Relaxed structures: Ge5S2Se3

In Ge5S2Se3, every Ge atom was replaced by Cd or Sn. Each began in the structure of Ge5S2Se3, and the atoms and the lattice relaxed within its symmetry.

Cd5S2Se3 (I4/mmm), relaxed in r2SCAN (VASP):
{"group": "I4/mmm", "cell": {"a": 3.97, "c": 27.977}, "sites": [["Cd", "2b", 0, 0, 0.5], ["Cd", "4e", 0, 0, 0.1038], ["Cd", "4e", 0, 0, 0.2969], ["S", "4e", 0, 0, 0.2017], ["Se", "2a", 0, 0, 0], ["Se", "4e", 0, 0, 0.3973]]}

Cd5S2Se3 (I4/mmm), relaxed in PBEsol (VASP):
{"group": "I4/mmm", "cell": {"a": 3.928, "c": 27.732}, "sites": [["Cd", "2b", 0, 0, 0.5], ["Cd", "4e", 0, 0, 0.1037], ["Cd", "4e", 0, 0, 0.2969], ["S", "4e", 0, 0, 0.2015], ["Se", "2a", 0, 0, 0], ["Se", "4e", 0, 0, 0.3976]]}

Sn5S2Se3 (I4/mmm), unstable to distortion according to a learned potential, relaxed in r2SCAN (VASP):
{"group": "I4/mmm", "cell": {"a": 4.202, "c": 29.669}, "sites": [["S", "4e", 0, 0, 0.2013], ["Se", "2a", 0, 0, 0], ["Se", "4e", 0, 0, 0.3988], ["Sn", "2b", 0, 0, 0.5], ["Sn", "4e", 0, 0, 0.1024], ["Sn", "4e", 0, 0, 0.2973]]}

Sn5S2Se3 (I4/mmm), held on the lattice of Ge5S2Se3, relaxed in r2SCAN (VASP):
{"group": "I4/mmm", "cell": {"a": 3.916, "c": 27.653}, "sites": [["S", "4e", 0, 0, 0.2002], ["Se", "2a", 0, 0, 0], ["Se", "4e", 0, 0, 0.3988], ["Sn", "2b", 0, 0, 0.5], ["Sn", "4e", 0, 0, 0.1025], ["Sn", "4e", 0, 0, 0.2976]]}

Sn5S2Se3 (I4/mmm), held on the lattice of Ge5S2Se3, relaxed in PBEsol (VASP):
{"group": "I4/mmm", "cell": {"a": 3.876, "c": 27.339}, "sites": [["S", "4e", 0, 0, 0.2001], ["Se", "2a", 0, 0, 0], ["Se", "4e", 0, 0, 0.3989], ["Sn", "2b", 0, 0, 0.5], ["Sn", "4e", 0, 0, 0.1025], ["Sn", "4e", 0, 0, 0.2975]]}
